Computed properties of Ti3PdPt2In3 (P-6)

This crystal was derived from TiPdIn (P-62m) by replacing 66.7% of the Pd by Pt in an ordered pattern.

Method
Our DFT code relaxed the cell in r2SCAN, with our DFT code's soft PAW datasets, plane waves to 500 eV, Gaussian smearing of 0.1 eV. That geometry also served for AM05 (VASP). A copy was also relaxed with PBEsol (our DFT code) and the machine-learned potential MACE-MPA-0.

Computing times, on virtual CPUs of a shared AMD EPYC server
Method | k-points | One run
r2SCAN (our DFT code) | 5×5×11 | 1.9 min on 1 CPU
PBEsol (our DFT code) | 5×5×11 | 1.7 min on 1 CPU
AM05 (VASP) | 5×5×11 | not given
MACE-MPA-0 | n/a | under 1 s on 1 CPU
PBEsol+DMFT (w2dynamics) | 12×6×6 | not given
One run is the wall time to compute the 9-atom cell from scratch, at fixed geometry with those k-points, plus any analysis of its bands, orbitals and charges, which differs between methods. DMFT's k-points and times are for primitive cells, which can have fewer atoms, and one run covers its bands and all the iterations of its loop.

A machine-learned potential finds that this structure, once disturbed, distorts and gains at least 11 meV per atom. r2SCAN tends to overstate a metal's moments. The density of states is a broadened average over interpolated bands, and can be 20% or more from the value at the Fermi level itself. The spins were started parallel, and another order may lie lower.

Structure
Hexagonal, P-6 (No. 174), with a = 7.607 Å, c = 3.162 Å
Ti 3j (0.0092, 0.3835, 0)
Pt 1a (0, 0, 0), 1d (1/3, 2/3, 1/2)
Pd 1f (2/3, 1/3, 1/2)
In 3k (0.2934, 0.2857, 1/2)

Stability
At 0 K, PBEsol finds no imaginary vibration at the zone centre.

Properties
Property | r2SCAN | PBEsol | MACE-MPA-0 | AM05
Formation energy (eV/atom) | −0.616 | −0.553 | −0.508 | n/a
Spin moment per atom (μB) | 0.22 | 0.12 | n/a | 0.09
Volume per atom (Å³) | 17.61 | 17.25 | 17.97 | n/a
Bulk modulus (GPa) | 141 | 140 | 127 | n/a
Density of states within 0.4 eV of E_F (states/eV per atom) | 0.45 | 0.68 | n/a | 0.75
Shear modulus (GPa) | 55 | n/a | 37 | n/a
Debye temperature from elasticity (K) | 296 | n/a | 244 | n/a

It has no band gap in r2SCAN, and the states at the Fermi level are mainly Ti d. Dynamical mean-field theory (PBEsol+DMFT in w2dynamics; U = 5.1 eV and J = 0.7 eV on Pd d; U = 3.7 eV and J = 0.57 eV on Ti d) describes the paramagnet at 600 K. Such results depend on U and J. The paramagnet is a Fermi liquid. It has a mass enhancement of 1.5 and no large unscreened d moment.